Relaxed structures: Ti2Ru3RhAl2

In Ti2Ru3RhAl2, every Rh atom was replaced by Ag, Ir or Pt. Each began in the structure of Ti2Ru3RhAl2, and the atoms and the lattice relaxed within its symmetry.

Ti2Ru3RhAl2 (I-4m2), relaxed in PBEsol (our DFT code):
{"group": "I-4m2", "cell": {"a": 4.249, "c": 12.086}, "sites": [["Al", "4e", 0, 0, 0.1235], ["Rh", "2c", 0, 0.5, 0.25], ["Ru", "2d", 0, 0.5, 0.75], ["Ru", "4f", 0, 0.5, 0.5001], ["Ti", "4e", 0, 0, 0.3754]]}

Ti2Ru3RhAl2 (I-4m2), relaxed in vdW-DF3-opt1 (Quantum ESPRESSO):
{"group": "I-4m2", "cell": {"a": 4.259, "c": 12.114}, "sites": [["Al", "4e", 0, 0, 0.1234], ["Rh", "2c", 0, 0.5, 0.25], ["Ru", "2d", 0, 0.5, 0.75], ["Ru", "4f", 0, 0.5, 0.5001], ["Ti", "4e", 0, 0, 0.3755]]}

Ti2Ru3RhAl2 (I-4m2), relaxed in AM05 (VASP):
{"group": "I-4m2", "cell": {"a": 4.244, "c": 12.069}, "sites": [["Al", "4e", 0, 0, 0.1235], ["Rh", "2c", 0, 0.5, 0.25], ["Ru", "2d", 0, 0.5, 0.75], ["Ru", "4f", 0, 0.5, 0.5001], ["Ti", "4e", 0, 0, 0.3755]]}

Ti2Ru3RhAl2 (I-4m2), relaxed in r2SCAN+SOC (our DFT code):
{"group": "I-4m2", "cell": {"a": 4.27, "c": 12.127}, "sites": [["Al", "4e", 0, 0, 0.1227], ["Rh", "2c", 0, 0.5, 0.25], ["Ru", "2d", 0, 0.5, 0.75], ["Ru", "4f", 0, 0.5, 0], ["Ti", "4e", 0, 0, 0.3752]]}

Ti2Ru3RhAl2 (I-4m2), relaxed in HSE06 (our DFT code):
{"group": "I-4m2", "cell": {"a": 4.257, "c": 12.057}, "sites": [["Al", "4e", 0, 0, 0.1218], ["Rh", "2c", 0, 0.5, 0.25], ["Ru", "2d", 0, 0.5, 0.75], ["Ru", "4f", 0, 0.5, 0.0001], ["Ti", "4e", 0, 0, 0.3752]]}

Ti2Ru3AgAl2 (I-4m2), relaxed in PBEsol (our DFT code):
{"group": "I-4m2", "cell": {"a": 4.293, "c": 12.264}, "sites": [["Ag", "2c", 0, 0.5, 0.25], ["Al", "4e", 0, 0, 0.1203], ["Ru", "2d", 0, 0.5, 0.75], ["Ru", "4f", 0, 0.5, 0.5006], ["Ti", "4e", 0, 0, 0.3796]]}

Ti2Ru3AgAl2 (I-4m2), relaxed in vdW-DF3-opt1 (Quantum ESPRESSO):
{"group": "I-4m2", "cell": {"a": 4.302, "c": 12.302}, "sites": [["Ag", "2c", 0, 0.5, 0.25], ["Al", "4e", 0, 0, 0.1203], ["Ru", "2d", 0, 0.5, 0.75], ["Ru", "4f", 0, 0.5, 0.5006], ["Ti", "4e", 0, 0, 0.3797]]}

Ti2Ru3AgAl2 (I-4m2), relaxed in AM05 (VASP):
{"group": "I-4m2", "cell": {"a": 4.288, "c": 12.248}, "sites": [["Ag", "2c", 0, 0.5, 0.25], ["Al", "4e", 0, 0, 0.1205], ["Ru", "2d", 0, 0.5, 0.75], ["Ru", "4f", 0, 0.5, 0.5006], ["Ti", "4e", 0, 0, 0.3796]]}

Ti2Ru3AgAl2 (I-4m2), relaxed in r2SCAN+SOC (our DFT code):
{"group": "I-4m2", "cell": {"a": 4.318, "c": 12.302}, "sites": [["Ag", "2c", 0, 0.5, 0.25], ["Al", "4e", 0, 0, 0.1194], ["Ru", "2d", 0, 0.5, 0.75], ["Ru", "4f", 0, 0.5, 0.5003], ["Ti", "4e", 0, 0, 0.3791]]}

Ti2Ru3AgAl2 (I-4m2), relaxed in HSE06 (our DFT code):
{"group": "I-4m2", "cell": {"a": 4.302, "c": 12.281}, "sites": [["Ag", "2c", 0, 0.5, 0.25], ["Al", "4e", 0, 0, 0.1186], ["Ru", "2d", 0, 0.5, 0.75], ["Ru", "4f", 0, 0.5, 0.5004], ["Ti", "4e", 0, 0, 0.3796]]}

Ti2Ru3IrAl2 (I-4m2), relaxed in PBEsol (our DFT code):
{"group": "I-4m2", "cell": {"a": 4.253, "c": 12.11}, "sites": [["Al", "4e", 0, 0, 0.1231], ["Ir", "2c", 0, 0.5, 0.25], ["Ru", "2d", 0, 0.5, 0.75], ["Ru", "4f", 0, 0.5, 0.5001], ["Ti", "4e", 0, 0, 0.3758]]}

Ti2Ru3IrAl2 (I-4m2), relaxed in vdW-DF3-opt1 (Quantum ESPRESSO):
{"group": "I-4m2", "cell": {"a": 4.263, "c": 12.138}, "sites": [["Al", "4e", 0, 0, 0.123], ["Ir", "2c", 0, 0.5, 0.25], ["Ru", "2d", 0, 0.5, 0.75], ["Ru", "4f", 0, 0.5, 0.5002], ["Ti", "4e", 0, 0, 0.3758]]}

Ti2Ru3IrAl2 (I-4m2), relaxed in AM05 (VASP):
{"group": "I-4m2", "cell": {"a": 4.247, "c": 12.093}, "sites": [["Al", "4e", 0, 0, 0.1232], ["Ir", "2c", 0, 0.5, 0.25], ["Ru", "2d", 0, 0.5, 0.75], ["Ru", "4f", 0, 0.5, 0.5001], ["Ti", "4e", 0, 0, 0.3758]]}

Ti2Ru3IrAl2 (I-4m2), relaxed in r2SCAN+SOC (our DFT code):
{"group": "I-4m2", "cell": {"a": 4.272, "c": 12.15}, "sites": [["Al", "4e", 0, 0, 0.1225], ["Ir", "2c", 0, 0.5, 0.25], ["Ru", "2d", 0, 0.5, 0.75], ["Ru", "4f", 0, 0.5, 0], ["Ti", "4e", 0, 0, 0.3754]]}

Ti2Ru3IrAl2 (I-4m2), relaxed in HSE06 (our DFT code):
{"group": "I-4m2", "cell": {"a": 4.261, "c": 12.08}, "sites": [["Al", "4e", 0, 0, 0.1217], ["Ir", "2c", 0, 0.5, 0.25], ["Ru", "2d", 0, 0.5, 0.75], ["Ru", "4f", 0, 0.5, 0.0001], ["Ti", "4e", 0, 0, 0.3754]]}

Ti2Ru3PtAl2 (I-4m2), relaxed in PBEsol (our DFT code):
{"group": "I-4m2", "cell": {"a": 4.257, "c": 12.196}, "sites": [["Al", "4e", 0, 0, 0.1211], ["Pt", "2c", 0, 0.5, 0.25], ["Ru", "2d", 0, 0.5, 0.75], ["Ru", "4f", 0, 0.5, 0.5003], ["Ti", "4e", 0, 0, 0.3785]]}

Ti2Ru3PtAl2 (I-4m2), relaxed in vdW-DF3-opt1 (Quantum ESPRESSO):
{"group": "I-4m2", "cell": {"a": 4.266, "c": 12.228}, "sites": [["Al", "4e", 0, 0, 0.1211], ["Pt", "2c", 0, 0.5, 0.25], ["Ru", "2d", 0, 0.5, 0.75], ["Ru", "4f", 0, 0.5, 0.5004], ["Ti", "4e", 0, 0, 0.3785]]}

Ti2Ru3PtAl2 (I-4m2), relaxed in AM05 (VASP):
{"group": "I-4m2", "cell": {"a": 4.25, "c": 12.176}, "sites": [["Al", "4e", 0, 0, 0.1212], ["Pt", "2c", 0, 0.5, 0.25], ["Ru", "2d", 0, 0.5, 0.75], ["Ru", "4f", 0, 0.5, 0.5003], ["Ti", "4e", 0, 0, 0.3785]]}

Ti2Ru3PtAl2 (I-4m2), relaxed in r2SCAN+SOC (our DFT code):
{"group": "I-4m2", "cell": {"a": 4.276, "c": 12.235}, "sites": [["Al", "4e", 0, 0, 0.1205], ["Pt", "2c", 0, 0.5, 0.25], ["Ru", "2d", 0, 0.5, 0.75], ["Ru", "4f", 0, 0.5, 0.5002], ["Ti", "4e", 0, 0, 0.3782]]}

Ti2Ru3PtAl2 (I-4m2), relaxed in HSE06 (our DFT code):
{"group": "I-4m2", "cell": {"a": 4.262, "c": 12.188}, "sites": [["Al", "4e", 0, 0, 0.1199], ["Pt", "2c", 0, 0.5, 0.25], ["Ru", "2d", 0, 0.5, 0.75], ["Ru", "4f", 0, 0.5, 0], ["Ti", "4e", 0, 0, 0.3784]]}
